Relaxed structures: AgCuIn4

One point defect at a time was put into AgCuIn4: Ag vacancy; In vacancy. The perfect cell has 24 atoms. Its lattice was held, and the atoms relaxed.

A neutral Ag vacancy in AgCuIn4 (I422), 24-atom cell, relaxed in PBEsol (VASP):
{"group": "I422", "cell": {"a": 9.58, "c": 10.695}, "sites": [["Ag", "2a", 0, 0, 0], ["Ag", "4d", 0, 0.5, 0.25], ["Cu", "4c", 0, 0.5, 0], ["Cu", "4e", 0, 0, 0.252], ["In", "16k", 0.0877, 0.2385, 0.3787], ["In", "16k", 0.0904, 0.2503, 0.874]]}
